Relaxed structures: Sc4In3N7

Biaxial strain was applied to Sc4In3N7 in the (0001) plane. Positive strain is tensile. Indices refer to the conventional cell of the ordered crystal (R-3m). On the cubic axes of the simpler crystal in which Sc and In aren't told apart, (0001) is of the type {111}. The atoms and the rest of the lattice relaxed, so that the only stress is the imposed one.

Sc4In3N7 (R-3m), relaxed in PBE (Quantum ESPRESSO):
{"group": "R-3m", "cell": {"a": 3.259, "c": 55.302}, "sites": [["In", "3a", 0, 0, 0], ["In", "6c", 0, 0, 0.1418], ["N", "3b", 0, 0, 0.5], ["N", "6c", 0, 0, 0.0709], ["N", "6c", 0, 0, 0.2165], ["N", "6c", 0, 0, 0.3584], ["Sc", "6c", 0, 0, 0.2859], ["Sc", "6c", 0, 0, 0.4277]]}

Sc4In3N7 (R-3m), -2% biaxial strain in the (0001) plane, relaxed in PBE (Quantum ESPRESSO):
{"group": "R-3m", "cell": {"a": 3.194, "c": 55.848}, "sites": [["In", "3b", 0, 0, 0.5], ["In", "6c", 0, 0, 0.3582], ["N", "3a", 0, 0, 0], ["N", "6c", 0, 0, 0.1417], ["N", "6c", 0, 0, 0.2835], ["N", "6c", 0, 0, 0.4291], ["Sc", "6c", 0, 0, 0.0723], ["Sc", "6c", 0, 0, 0.2142]]}

Sc4In3N7 (R-3m), -1% biaxial strain in the (0001) plane, relaxed in PBE (Quantum ESPRESSO):
{"group": "R-3m", "cell": {"a": 3.227, "c": 55.573}, "sites": [["In", "3a", 0, 0, 0], ["In", "6c", 0, 0, 0.1418], ["N", "3b", 0, 0, 0.5], ["N", "6c", 0, 0, 0.0709], ["N", "6c", 0, 0, 0.2165], ["N", "6c", 0, 0, 0.3584], ["Sc", "6c", 0, 0, 0.2858], ["Sc", "6c", 0, 0, 0.4277]]}

Sc4In3N7 (R-3m), +1% biaxial strain in the (0001) plane, relaxed in PBE (Quantum ESPRESSO):
{"group": "R-3m", "cell": {"a": 3.292, "c": 55.033}, "sites": [["In", "3b", 0, 0, 0.5], ["In", "6c", 0, 0, 0.3582], ["N", "3a", 0, 0, 0], ["N", "6c", 0, 0, 0.1416], ["N", "6c", 0, 0, 0.2835], ["N", "6c", 0, 0, 0.4291], ["Sc", "6c", 0, 0, 0.0723], ["Sc", "6c", 0, 0, 0.2141]]}

Sc4In3N7 (R-3m), +2% biaxial strain in the (0001) plane, relaxed in PBE (Quantum ESPRESSO):
{"group": "R-3m", "cell": {"a": 3.324, "c": 54.765}, "sites": [["In", "3b", 0, 0, 0.5], ["In", "6c", 0, 0, 0.3582], ["N", "3a", 0, 0, 0], ["N", "6c", 0, 0, 0.1416], ["N", "6c", 0, 0, 0.2835], ["N", "6c", 0, 0, 0.4291], ["Sc", "6c", 0, 0, 0.0723], ["Sc", "6c", 0, 0, 0.2141]]}

Sc4In3N7 (R-3m), +2% biaxial strain in the (0001) plane, other dimensions held, relaxed in PBE (Quantum ESPRESSO):
{"group": "R-3m", "cell": {"a": 3.324, "c": 55.304}, "sites": [["In", "3b", 0, 0, 0.5], ["In", "6c", 0, 0, 0.3582], ["N", "3a", 0, 0, 0], ["N", "6c", 0, 0, 0.1416], ["N", "6c", 0, 0, 0.2835], ["N", "6c", 0, 0, 0.4291], ["Sc", "6c", 0, 0, 0.0723], ["Sc", "6c", 0, 0, 0.2141]]}
